Tetragonal Hf3ScTi4P4 from first principles

This crystal was modelled from ScTiP (P4/nmm) by replacing 75% of the Sc by Hf in an ordered pattern.

r2SCAN: meta-GGA DFT, gave the structure
PBEsol: plane-wave DFT, relaxed for itself
MACE-MPA-0: machine-learned potential, relaxed for itself

Computing times, on virtual CPUs of a shared Intel Xeon server
Method | k-points | One run
r2SCAN | 6×6×6 | 2.5 min on 1 CPU
PBEsol | 6×6×6 | 82 s on 1 CPU
r2SCAN+SOC | 6×6×6 | 2 min on 2 CPUs
MACE-MPA-0 | n/a | under 1 s on 1 CPU
One run is the wall time to compute the 12-atom cell from scratch, at fixed geometry with those k-points, plus any analysis of its bands, orbitals and charges, which differs between methods.

The formation energy's elemental references include orthorhombic P. The density of states is a broadened average over interpolated bands, and can be 20% or more from the value at the Fermi level itself.

data_Hf3ScTi4P4
_symmetry_space_group_name_H-M 'I4mm'
_symmetry_Int_Tables_number 107
_cell_length_a 5.175
_cell_length_b 5.175
_cell_length_c 14.423
_cell_angle_alpha 90
_cell_angle_beta 90
_cell_angle_gamma 90
loop_
_atom_site_label
_atom_site_fract_x
_atom_site_fract_y
_atom_site_fract_z
P1 0 0.5 0.1226
P2 0 0 0.3776
P3 0 0 0.877
Hf1 0 0.5 0.4315
Hf2 0 0 0.5678
Sc1 0 0 0.0682
Ti1 0.2498 0.2498 0.2503

At 0 K, r2SCAN finds no imaginary vibration at the zone centre. Its r2SCAN energy of mixing from ScTiP and HfTiP in the P4/nmm structure is −4 meV/atom.

Formation energy (eV/atom): r2SCAN gives −1.224, PBEsol gives −1.219, MACE-MPA-0 gives −1.139
Volume per atom (Å³): r2SCAN gives 16.10, PBEsol gives 15.69, MACE-MPA-0 gives 16.06
Bulk modulus (GPa): PBEsol gives 161, MACE-MPA-0 gives 164
Density of states within 0.4 eV of E_F (states/eV per atom): r2SCAN gives 0.51, PBEsol gives 0.54
Shear modulus (GPa): PBEsol gives 97, MACE-MPA-0 gives 90
Debye temperature from elasticity (K): PBEsol gives 462, MACE-MPA-0 gives 449

It has no band gap in r2SCAN, and the states at the Fermi level are mainly Ti d and Hf d.